Relaxed structures: TaNbAsP

Films of TaNbAsP with (100) faces were cut to different thicknesses. Each has the bulk's composition, and bare surfaces. Indices refer to the conventional cell of the ordered crystal (Imm2). The in-plane lattice was held at the bulk's, and all atoms relaxed.

The (100) surface of TaNbAsP (Imm2), 5.0 Å film, relaxed in LDA (VASP):
12
Lattice="3.3878 0 0 0 11.3886 0 0 0 16.3318" pbc="T T F"
As 1.694 4.639 6.366
Nb 1.694 0.369 6.536
Ta 0 2.673 6.552
P 0 7.494 6.617
P 1.694 2.046 8.166
Nb 0 5.594 8.166
Ta 1.694 8.442 8.166
As 0 10.56 8.166
P 0 7.494 9.715
Nb 1.694 0.369 9.795
Ta 0 2.673 9.78
As 1.694 4.639 9.966

The (100) surface of TaNbAsP (Imm2), 6.7 Å film, relaxed in LDA (VASP):
16
Lattice="3.3878 0 0 0 11.3886 0 0 0 17.9977" pbc="T T F"
As 1.694 4.557 6.372
P 0 7.529 6.401
Nb 1.694 0.382 6.65
Ta 0 2.656 6.786
Nb 0 5.697 7.997
Ta 1.694 8.501 7.955
As 0 10.54 8.127
P 1.694 1.927 8.435
P 0 7.621 9.562
As 1.694 4.845 9.871
Nb 1.694 0.003 10
Ta 0 2.807 10.043
Ta 1.694 8.351 11.212
Nb 0 6.076 11.348
P 1.694 1.835 11.597
As 0 10.252 11.626

The (100) surface of TaNbAsP (Imm2), 8.3 Å film, relaxed in LDA (VASP):
20
Lattice="3.3878 0 0 0 11.3886 0 0 0 19.6636" pbc="T T F"
As 1.694 4.595 6.386
Nb 1.694 0.37 6.53
Ta 0 2.658 6.625
P 0 7.603 6.559
Nb 0 5.711 8.059
As 0 10.482 8.055
Ta 1.694 8.445 8.185
P 1.694 1.929 8.278
Nb 1.694 0.009 9.832
Ta 0 2.86 9.832
As 1.694 4.813 9.832
P 0 7.514 9.832
P 1.694 1.929 11.386
Ta 1.694 8.445 11.479
Nb 0 5.711 11.605
As 0 10.482 11.608
Ta 0 2.658 13.039
Nb 1.694 0.37 13.133
P 0 7.603 13.105
As 1.694 4.595 13.278

The (100) surface of TaNbAsP (Imm2), 10.0 Å film, relaxed in LDA (VASP):
24
Lattice="3.3878 0 0 0 11.3886 0 0 0 21.3295" pbc="T T F"
As 1.694 4.603 6.356
P 0 7.575 6.509
Nb 1.694 0.391 6.578
Ta 0 2.675 6.693
Nb 0 5.694 8.024
Ta 1.694 8.454 8.1
As 0 10.5 8.066
P 1.694 1.96 8.335
Nb 1.694 0.02 9.85
As 1.694 4.771 9.798
P 0 7.544 9.754
Ta 0 2.804 9.96
Ta 1.694 8.498 11.369
Nb 0 5.714 11.48
As 0 10.465 11.532
P 1.694 1.849 11.576
P 0 7.654 12.994
Ta 0 2.76 13.23
Nb 1.694 0 13.306
As 1.694 4.806 13.263
Ta 1.694 8.369 14.636
P 1.694 1.881 14.821
Nb 0 6.085 14.752
As 0 10.298 14.973
